Relaxed structures: Pb3Ge13

Hydrostatic pressure was applied to Pb3Ge13. The atoms and the lattice relaxed at each pressure.

Pb3Ge13 (P3m1), at 1 GPa, relaxed in PBE:
{"group": "P3m1", "cell": {"a": 4.199, "c": 28.007}, "sites": [["Ge", "1a", 0, 0, 0.4248], ["Ge", "1a", 0, 0, 0.824], ["Ge", "1a", 0, 0, 0.9129], ["Ge", "1b", "1/3", "2/3", 0.0515], ["Ge", "1b", "1/3", "2/3", 0.1971], ["Ge", "1b", "1/3", "2/3", 0.285], ["Ge", "1b", "1/3", "2/3", 0.4521], ["Ge", "1b", "1/3", "2/3", 0.7077], ["Ge", "1b", "1/3", "2/3", 0.7962], ["Ge", "1c", "2/3", "1/3", 0.0792], ["Ge", "1c", "2/3", "1/3", 0.1693], ["Ge", "1c", "2/3", "1/3", 0.5908], ["Ge", "1c", "2/3", "1/3", 0.68], ["Pb", "1a", 0, 0, 0.3254], ["Pb", "1b", "1/3", "2/3", 0.5502], ["Pb", "1b", "1/3", "2/3", 0.9536]]}

Pb3Ge13 (P3m1), at 2 GPa, relaxed in PBE:
{"group": "P3m1", "cell": {"a": 4.172, "c": 27.848}, "sites": [["Ge", "1a", 0, 0, 0.4248], ["Ge", "1a", 0, 0, 0.8239], ["Ge", "1a", 0, 0, 0.9129], ["Ge", "1b", "1/3", "2/3", 0.0516], ["Ge", "1b", "1/3", "2/3", 0.1971], ["Ge", "1b", "1/3", "2/3", 0.285], ["Ge", "1b", "1/3", "2/3", 0.452], ["Ge", "1b", "1/3", "2/3", 0.7077], ["Ge", "1b", "1/3", "2/3", 0.7962], ["Ge", "1c", "2/3", "1/3", 0.0792], ["Ge", "1c", "2/3", "1/3", 0.1693], ["Ge", "1c", "2/3", "1/3", 0.5909], ["Ge", "1c", "2/3", "1/3", 0.68], ["Pb", "1a", 0, 0, 0.3256], ["Pb", "1b", "1/3", "2/3", 0.55], ["Pb", "1b", "1/3", "2/3", 0.9538]]}

Pb3Ge13 (P3m1), at 4 GPa, relaxed in PBE:
{"group": "P3m1", "cell": {"a": 4.123, "c": 27.573}, "sites": [["Ge", "1a", 0, 0, 0.4248], ["Ge", "1a", 0, 0, 0.8239], ["Ge", "1a", 0, 0, 0.9128], ["Ge", "1b", "1/3", "2/3", 0.0518], ["Ge", "1b", "1/3", "2/3", 0.1969], ["Ge", "1b", "1/3", "2/3", 0.2849], ["Ge", "1b", "1/3", "2/3", 0.4519], ["Ge", "1b", "1/3", "2/3", 0.7076], ["Ge", "1b", "1/3", "2/3", 0.7962], ["Ge", "1c", "2/3", "1/3", 0.0793], ["Ge", "1c", "2/3", "1/3", 0.1693], ["Ge", "1c", "2/3", "1/3", 0.5909], ["Ge", "1c", "2/3", "1/3", 0.68], ["Pb", "1a", 0, 0, 0.326], ["Pb", "1b", "1/3", "2/3", 0.5497], ["Pb", "1b", "1/3", "2/3", 0.9541]]}
